NTe2O (P-1)

NTe2O was modelled from NS2O (P-1) by replacing S by Te.

r2SCAN+D3(BJ): meta-GGA DFT (our DFT code), gave the structure
rVV10: plane-wave DFT (our DFT code), relaxed for itself

Computing times, on virtual CPUs of a shared AMD EPYC server
Method | k-points | One run
r2SCAN+D3(BJ) (our DFT code) | 8×4×3 | 67 s on 2 CPUs
rVV10 (our DFT code) | 8×4×3 | 81 s on 1 CPU
r2SCAN+rVV10 (VASP) | 8×4×3 | not given
TASK (VASP) | 8×4×3 | not given
HSE06+D3(BJ) (VASP) | 4×3×2 | not given
One run is the wall time to compute the 16-atom cell from scratch, at fixed geometry with those k-points, plus any analysis of its bands, orbitals and charges, which differs between methods.

An atom moved by 1.6 Å as the cell relaxed, so its bonds may not be those that it was built with. The cell's proportions changed by 80% as it relaxed. A machine-learned potential finds that this structure, once disturbed, distorts and gains at least 27 meV per atom. The density of states is a broadened average over interpolated bands, and can be 20% or more from the value at the Fermi level itself.

The crystal is triclinic (P-1). Its primitive cell in POSCAR format:
NTe2O
1.0
3.1741 -0.1322 -0.8516
-1.6327 9.495 -0.3477
-2.0495 -5.1423 11.7065
N O Te
4 4 8
Direct
0.3022 0.2957 0.2479
0.6978 0.7043 0.7521
0.2764 0.9171 0.3777
0.7236 0.0829 0.6223
0.9692 0.4225 0.6697
0.0308 0.5775 0.3303
0.5241 0.328 0.0651
0.4759 0.672 0.9349
0.9283 0.8042 0.1805
0.0717 0.1958 0.8195
0.3927 0.8222 0.4944
0.6073 0.1778 0.5056
0.6337 0.1327 0.1955
0.3663 0.8673 0.8045
0.3498 0.4586 0.1843
0.6502 0.5414 0.8157

Method | Formation energy (eV/atom) | Volume per atom (Å³) | Bulk modulus (GPa) | Density of states within 0.4 eV of E_F (states/eV per atom)
r2SCAN+D3(BJ) | 0.150 | 20.05 | n/a | 0.21
rVV10 | 0.108 | 20.80 | 31 | 0.25

It has no band gap in r2SCAN+D3(BJ), and the states at the Fermi level are mainly Te p.

At 0 K, r2SCAN+D3(BJ) finds no imaginary vibration at the zone centre. In r2SCAN+D3(BJ) it is unstable against its elements.